Relaxed structures: Sb4Ga2Se6Te3

Biaxial strain was applied to a sheet of Sb4Ga2Se6Te3 in its plane. Positive strain is tensile. Only the atoms relaxed in the strained cells.

A sheet of Sb4Ga2Se6Te3, relaxed in PBE (GPAW):
15
Lattice="10.2567 -0.0968 0 -0.7768 4.0135 0 0 0 19.8762" pbc="T T F"
Se 3.709 0.718 5.506
Se 6.684 3.376 6.066
Se 0.03 2.088 6.324
Ga 4.326 2.919 6.625
Ga 8.079 1.564 7.224
Sb 1.982 0.384 7.665
Se 3.314 2.723 8.8
Se 7.221 1.398 9.495
Se 0.716 0.139 10.441
Sb 7.712 3.575 11.284
Sb 1.182 2.311 12.273
Sb 4.507 0.872 12.748
Te 8.944 1.731 13.46
Te 5.621 3.17 14.008
Te 2.331 0.451 14.447

A sheet of Sb4Ga2Se6Te3, +1% biaxial strain in its plane, relaxed in PBE (GPAW):
15
Lattice="10.3609 -0.0977 0 -0.7847 4.0541 0 0 0 19.8762" pbc="T T F"
Se 3.789 0.733 5.545
Se 6.736 3.407 6.185
Se -0.031 2.097 6.453
Ga 4.358 2.946 6.677
Ga 8.115 1.571 7.339
Sb 1.994 0.386 7.693
Se 3.302 2.742 8.839
Se 7.231 1.399 9.607
Se 0.723 0.14 10.394
Sb 7.825 3.617 11.331
Sb 1.195 2.334 12.189
Sb 4.573 0.885 12.524
Te 9.101 1.761 13.478
Te 5.666 3.2 13.804
Te 2.457 0.475 14.308

A sheet of Sb4Ga2Se6Te3, +2% biaxial strain in its plane, relaxed in PBE (GPAW):
15
Lattice="10.4634 -0.0987 0 -0.7924 4.0943 0 0 0 19.8762" pbc="T T F"
Se 3.911 0.757 5.605
Se 6.809 3.442 6.325
Se -0.072 2.11 6.616
Ga 4.414 2.978 6.75
Ga 8.162 1.58 7.479
Sb 2.018 0.391 7.747
Se 3.307 2.764 8.903
Se 7.214 1.396 9.726
Se 0.707 0.137 10.328
Sb 7.912 3.655 11.381
Sb 1.192 2.354 12.083
Sb 4.631 0.896 12.238
Te 9.24 1.788 13.48
Te 5.672 3.222 13.581
Te 2.578 0.499 14.124

A sheet of Sb4Ga2Se6Te3, +4% biaxial strain in its plane, relaxed in PBE (GPAW):
15
Lattice="10.6686 -0.1006 0 -0.808 4.1745 0 0 0 19.8762" pbc="T T F"
Se 4.194 0.812 5.817
Se 7.007 3.522 6.521
Se -0.04 2.158 6.781
Ga 4.598 3.055 6.961
Ga 8.369 1.62 7.624
Sb 2.046 0.396 7.855
Se 3.33 2.81 9.071
Se 7.321 1.417 9.828
Se 0.565 0.109 10.205
Sb 8.007 3.715 11.465
Sb 4.738 0.917 11.809
Sb 1.122 2.383 11.891
Te 5.624 3.254 13.314
Te 9.451 1.829 13.454
Te 2.694 0.521 13.768
